Crystal record: Hf2Rh (P-3m1)

This crystal was modelled from Ta2Ru (P-3m1) by replacing Ta by Hf, then replacing Ru by Rh.

Method
The geometry is from PBEsol (our DFT code, 420 eV cutoff) under symmetry constraints. Values from the hybrid HSE06 (our DFT code), the machine-learned potential SevenNet-l3i5 and MS1 (VASP) follow a separate relaxation.

Computing times, on virtual CPUs of a shared AMD EPYC server
Method | k-points | One run
PBEsol (our DFT code) | 10×10×7 | 43 s on 1 CPU
MS1 (VASP) | 10×10×7 | not given
r2SCAN (GPAW) | 10×10×7 | not given
HSE06 (our DFT code) | 8×8×6 | 42 s on 8 CPUs
SevenNet-l3i5 | n/a | under 1 s on 1 CPU
PBEsol+DMFT (w2dynamics) | 10×10×8 | not given
One run is the wall time to compute the 6-atom cell from scratch, at fixed geometry with those k-points, plus any analysis of its bands, orbitals and charges, which differs between methods. DMFT's k-points and times are for primitive cells, which can have fewer atoms, and one run covers its bands and all the iterations of its loop.

HSE06 tends to make a metal's bands too wide and its moments too large, so a GGA is often nearer to measurement. MS1 is a meta-GGA “made simple”, with one fitted parameter. The density of states is a broadened average over interpolated bands, and can be 20% or more from the value at the Fermi level itself.

Structure
The crystal is trigonal (P-3m1). Its primitive cell in POSCAR format:
Hf2Rh
1.0
4.6693 0 0
-2.3346 4.0437 0
0 0 5.6831
Rh Hf
2 4
Direct
0.3333 0.6667 0.6648
0.6667 0.3333 0.3352
0 0 0
0 0 0.5
0.3333 0.6667 0.1797
0.6667 0.3333 0.8203

Properties
Property | PBEsol | HSE06 | SevenNet-l3i5 | MS1
Formation energy (eV/atom) | −0.413 | −0.430 | −0.472 | −0.471
Volume per atom (Å³) | 17.88 | 18.45 | 18.96 | 17.94
Bulk modulus (GPa) | 154 | n/a | 106 | n/a
Density of states at E_F (states/eV per atom) | 1.36 | 1.03 | n/a | 1.32
Shear modulus (GPa) | 35 | n/a | 12 | n/a
Debye temperature from elasticity (K) | 201 | n/a | 122 | n/a
Highest phonon at Γ (cm⁻¹) | 165 | 161 | 140 | n/a

It has no band gap in PBEsol, and the states at the Fermi level are mainly Hf d. It has none in HSE06 either. Dynamical mean-field theory (PBEsol+DMFT in w2dynamics; U = 4.5 eV and J = 0.67 eV on Rh d) describes the paramagnet at 600 K. Such results depend on U and J. The paramagnet is a Fermi liquid. It has a mass enhancement of 1.0 and no large unscreened d moment.

Stability
At 0 K, PBEsol finds no imaginary vibration at the zone centre.